Orthorhombic HfSi2C3 from first principles

HfSi2C3 was derived from ZrSi2C3 (Pmm2; itself made from SiC by substitution) by replacing Zr by Hf.

We optimised the atoms and lattice with plane-wave HSE06 in VASP, keeping the symmetry. For comparison we relaxed it with r2SCAN (VASP), the machine-learned potential PET-OMAD-S and MS-B86bl (VASP).

Computing times, on virtual CPUs of a shared Intel Xeon server
Method | k-points | One run
HSE06 (VASP) | 5×2×4 | 7.4 min on 16 CPUs
r2SCAN (VASP) | 7×3×5 | 2 min on 1 CPU
MS-B86bl (VASP) | 7×3×5 | 2.3 min on 1 CPU
mBJ (VASP) | 7×3×5 | 12 min on 1 CPU
TPSSh (VASP) | 4×2×3 | 3.1 min on 6 CPUs
PET-OMAD-S | n/a | under 1 s on 1 CPU
One run is the wall time to compute the 12-atom cell from scratch, at fixed geometry with those k-points, plus any analysis of its bands, orbitals and charges, which differs between methods. Semilocal runs correct the energies, forces and stresses of HSE06 (VASP) for a coarse k-mesh, and a single run's time leaves them out.

The formation energy's elemental references include diamond-cubic C. MS-B86bl is a meta-GGA “made simple”, meant for molecules on metals. MS-B86bl typically makes a semiconductor's gap 0.8 eV too narrow. The HSE06 k-mesh is coarse, which can put its gap about 0.05 eV off.

Orthorhombic, Pmm2 (No. 25), with a = 3.211 Å, b = 9.750 Å, c = 4.611 Å
C 2g (0, 0.352, 0.974), 2h (1/2, 0.170, 0.549), 1a (0, 0, 0.982), 1d (1/2, 1/2, 0.477)
Si 2h (1/2, 0.343, 0.746), 1b (0, 1/2, 0.236), 1c (1/2, 0, 0.762)
Hf 2g (0, 0.175, 0.253)

Hf has 4 C at 2.11 to 2.15 Å; Si has 4 C at 1.88 to 1.97 Å.

Property | Method and value
Band gap (eV) | HSE06 gives 1.09, r2SCAN gives 0.54, MS-B86bl gives 0.46
Formation energy (eV/atom) | HSE06 gives −0.095, r2SCAN gives −0.179, PET-OMAD-S gives −0.048, MS-B86bl gives −0.062
Volume per atom (Å³) | HSE06 gives 12.03, r2SCAN gives 12.09, PET-OMAD-S gives 12.05, MS-B86bl gives 12.22
Bulk modulus (GPa) | PET-OMAD-S gives 182
Harmonic-mean electron mass (m_e) | r2SCAN gives 0.365, MS-B86bl gives 0.376
Harmonic-mean hole mass (m_e) | r2SCAN gives 1.14, MS-B86bl gives 1.21
Shear modulus (GPa) | PET-OMAD-S gives 70
Debye temperature from elasticity (K) | PET-OMAD-S gives 489

In HSE06 the gap is indirect.

At 0 K, PBEsol in the program VASP finds no imaginary vibration at the zone centre.